Relaxed structures: Nb2WCN2

In Nb2WCN2, a fraction x of the W atoms was replaced by Mo. Every composition used one cell of 12 atoms with 2 of these sites, and the atoms and the lattice relaxed.

Nb2WCN2 (Pm), relaxed in r2SCAN (our DFT code):
{"group": "Pm", "cell": {"a": 2.954, "b": 2.865, "c": 7.789, "beta": 100.92}, "sites": [["C", "1a", 0.5544, 0, 0.1088], ["N", "1a", 0.2266, 0, 0.4532], ["N", "1a", 0.8842, 0, 0.7684], ["Nb", "1b", 0.1119, 0.5, 0.2237], ["Nb", "1b", 0.4436, 0.5, 0.8872], ["W", "1b", 0.7794, 0.5, 0.5587]]}

Nb2WCN2 (Pm), relaxed in PBEsol (our DFT code):
{"group": "Pm", "cell": {"a": 2.935, "b": 2.849, "c": 7.747, "beta": 100.91}, "sites": [["C", "1a", 0.5544, 0, 0.1087], ["N", "1a", 0.2263, 0, 0.4527], ["N", "1a", 0.8846, 0, 0.7692], ["Nb", "1b", 0.112, 0.5, 0.224], ["Nb", "1b", 0.4433, 0.5, 0.8867], ["W", "1b", 0.7793, 0.5, 0.5587]]}

Nb2WCN2 (started in Pm), relaxed in r2SCAN+SOC (our DFT code):
{"group": "Amm2", "cell": {"a": 2.865, "b": 2.953, "c": 15.297}, "sites": [["C", "2a", 0, 0, 0.5544], ["N", "2a", 0, 0, 0.2266], ["N", "2a", 0, 0, 0.8842], ["Nb", "2b", 0.5, 0, 0.1119], ["Nb", "2b", 0.5, 0, 0.4436], ["W", "2b", 0.5, 0, 0.7793]]}

Nb2WCN2 (Pm), relaxed in TM (VASP):
{"group": "Pm", "cell": {"a": 2.946, "b": 2.868, "c": 7.771, "beta": 100.92}, "sites": [["C", "1a", 0.5544, 0, 0.1088], ["N", "1a", 0.2261, 0, 0.4521], ["N", "1a", 0.8849, 0, 0.7698], ["Nb", "1b", 0.1116, 0.5, 0.2232], ["Nb", "1b", 0.4437, 0.5, 0.8874], ["W", "1b", 0.7793, 0.5, 0.5587]]}

Nb2WCN2 (started in Pm), relaxed in HSE06 (our DFT code):
{"group": "Amm2", "cell": {"a": 2.85, "b": 2.941, "c": 15.179}, "sites": [["C", "2a", 0, 0, 0.5547], ["N", "2a", 0, 0, 0.2263], ["N", "2a", 0, 0, 0.8845], ["Nb", "2b", 0.5, 0, 0.1116], ["Nb", "2b", 0.5, 0, 0.4437], ["W", "2b", 0.5, 0, 0.7792]]}

Nb2WCN2 (Pm), relaxed in LDA (SIESTA):
{"group": "Pm", "cell": {"a": 2.923, "b": 2.836, "c": 7.713, "beta": 100.91}, "sites": [["C", "1a", 0.5545, 0, 0.1088], ["N", "1a", 0.2263, 0, 0.4526], ["N", "1a", 0.8846, 0, 0.7693], ["Nb", "1b", 0.1121, 0.5, 0.2241], ["Nb", "1b", 0.4432, 0.5, 0.8866], ["W", "1b", 0.7793, 0.5, 0.5586]]}

Nb4MoWC2N4 (Cm), relaxed in PBEsol (our DFT code):
{"group": "Cm", "cell": {"a": 5.874, "b": 5.685, "c": 7.742, "beta": 100.92}, "sites": [["C", "4b", 0.0272, 0.25, 0.1089], ["Mo", "2a", 0.1397, 0, 0.5587], ["N", "4b", 0.1926, 0.2523, 0.7703], ["N", "4b", 0.363, 0.2501, 0.4519], ["Nb", "2a", 0.3059, 0.5, 0.2246], ["Nb", "2a", 0.3064, 0, 0.2245], ["Nb", "2a", 0.4709, 0, 0.8861], ["Nb", "2a", 0.4721, 0.5, 0.8861], ["W", "2a", 0.1394, 0.5, 0.5577]]}

Nb4MoWC2N4 (Cm), relaxed in r2SCAN+SOC (our DFT code):
{"group": "Cm", "cell": {"a": 5.913, "b": 5.72, "c": 7.787, "beta": 100.94}, "sites": [["C", "4b", 0.0273, 0.25, 0.109], ["Mo", "2a", 0.1397, 0, 0.5587], ["N", "4b", 0.1924, 0.2527, 0.7698], ["N", "4b", 0.363, 0.2501, 0.4521], ["Nb", "2a", 0.3057, 0.5, 0.2242], ["Nb", "2a", 0.3064, 0, 0.2242], ["Nb", "2a", 0.471, 0, 0.8867], ["Nb", "2a", 0.4723, 0.5, 0.8866], ["W", "2a", 0.1394, 0.5, 0.5577]]}

Nb4MoWC2N4 (Cm), relaxed in TM (VASP):
{"group": "Cm", "cell": {"a": 5.898, "b": 5.724, "c": 7.768, "beta": 100.94}, "sites": [["C", "4b", 0.0272, 0.25, 0.109], ["Mo", "2a", 0.1397, 0, 0.5586], ["N", "4b", 0.1927, 0.2524, 0.7709], ["N", "4b", 0.3628, 0.2501, 0.4513], ["Nb", "2a", 0.3056, 0.5, 0.2237], ["Nb", "2a", 0.3063, 0, 0.2237], ["Nb", "2a", 0.4711, 0, 0.8869], ["Nb", "2a", 0.4723, 0.5, 0.8868], ["W", "2a", 0.1394, 0.5, 0.5577]]}

Nb4MoWC2N4 (Cm), relaxed in HSE06 (our DFT code):
{"group": "Cm", "cell": {"a": 5.885, "b": 5.69, "c": 7.725, "beta": 100.98}, "sites": [["C", "4b", 0.0274, 0.25, 0.1095], ["Mo", "2a", 0.1397, 0, 0.5586], ["N", "4b", 0.1925, 0.2524, 0.7701], ["N", "4b", 0.3629, 0.2501, 0.4518], ["Nb", "2a", 0.3056, 0.5, 0.2237], ["Nb", "2a", 0.3063, 0, 0.2238], ["Nb", "2a", 0.471, 0, 0.8869], ["Nb", "2a", 0.4724, 0.5, 0.8868], ["W", "2a", 0.1393, 0.5, 0.5574]]}

Nb4MoWC2N4 (Cm), relaxed in LDA (SIESTA):
{"group": "Cm", "cell": {"a": 5.85, "b": 5.662, "c": 7.71, "beta": 100.92}, "sites": [["C", "4b", 0.0272, 0.25, 0.109], ["Mo", "2a", 0.1397, 0, 0.5586], ["N", "4b", 0.1926, 0.2523, 0.7704], ["N", "4b", 0.363, 0.2501, 0.4518], ["Nb", "2a", 0.3059, 0.5, 0.2245], ["Nb", "2a", 0.3064, 0, 0.2246], ["Nb", "2a", 0.4708, 0, 0.8861], ["Nb", "2a", 0.4721, 0.5, 0.8861], ["W", "2a", 0.1394, 0.5, 0.5577]]}

Nb2MoCN2 (Amm2), relaxed in r2SCAN (our DFT code):
{"group": "Amm2", "cell": {"a": 2.855, "b": 2.961, "c": 15.28}, "sites": [["C", "2a", 0, 0, 0.5547], ["Mo", "2b", 0.5, 0, 0.7788], ["N", "2a", 0, 0, 0.2255], ["N", "2a", 0, 0, 0.8858], ["Nb", "2b", 0.5, 0, 0.1123], ["Nb", "2b", 0.5, 0, 0.443]]}

Nb2MoCN2 (started in Amm2), relaxed in PBEsol (our DFT code):
{"group": "Pm", "cell": {"a": 2.939, "b": 2.837, "c": 7.736, "beta": 100.94}, "sites": [["C", "1a", 0.5545, 0, 0.1091], ["Mo", "1b", 0.7789, 0.5, 0.5578], ["N", "1a", 0.2256, 0, 0.4509], ["N", "1a", 0.8859, 0, 0.7717], ["Nb", "1b", 0.1124, 0.5, 0.225], ["Nb", "1b", 0.4427, 0.5, 0.8855]]}

Nb2MoCN2 (Amm2), relaxed in r2SCAN+SOC (our DFT code):
{"group": "Amm2", "cell": {"a": 2.855, "b": 2.961, "c": 15.28}, "sites": [["C", "2a", 0, 0, 0.5546], ["Mo", "2b", 0.5, 0, 0.7788], ["N", "2a", 0, 0, 0.2254], ["N", "2a", 0, 0, 0.8858], ["Nb", "2b", 0.5, 0, 0.1123], ["Nb", "2b", 0.5, 0, 0.443]]}

Nb2MoCN2 (started in Amm2), relaxed in TM (VASP):
{"group": "Pm", "cell": {"a": 2.953, "b": 2.856, "c": 7.762, "beta": 100.96}, "sites": [["C", "1a", 0.5546, 0, 0.1092], ["Mo", "1b", 0.7788, 0.5, 0.5576], ["N", "1a", 0.2252, 0, 0.4503], ["N", "1a", 0.8863, 0, 0.7725], ["Nb", "1b", 0.112, 0.5, 0.2242], ["Nb", "1b", 0.4431, 0.5, 0.8863]]}

Nb2MoCN2 (Amm2), relaxed in HSE06 (our DFT code):
{"group": "Amm2", "cell": {"a": 2.839, "b": 2.945, "c": 15.149}, "sites": [["C", "2a", 0, 0, 0.5549], ["Mo", "2b", 0.5, 0, 0.7788], ["N", "2a", 0, 0, 0.2254], ["N", "2a", 0, 0, 0.8858], ["Nb", "2b", 0.5, 0, 0.1122], ["Nb", "2b", 0.5, 0, 0.4431]]}

Nb2MoCN2 (started in Amm2), relaxed in LDA (SIESTA):
{"group": "Pm", "cell": {"a": 2.927, "b": 2.827, "c": 7.706, "beta": 100.93}, "sites": [["C", "1a", 0.5546, 0, 0.1091], ["Mo", "1b", 0.7789, 0.5, 0.5577], ["N", "1a", 0.2255, 0, 0.4508], ["N", "1a", 0.8859, 0, 0.7719], ["Nb", "1b", 0.1124, 0.5, 0.225], ["Nb", "1b", 0.4427, 0.5, 0.8855]]}
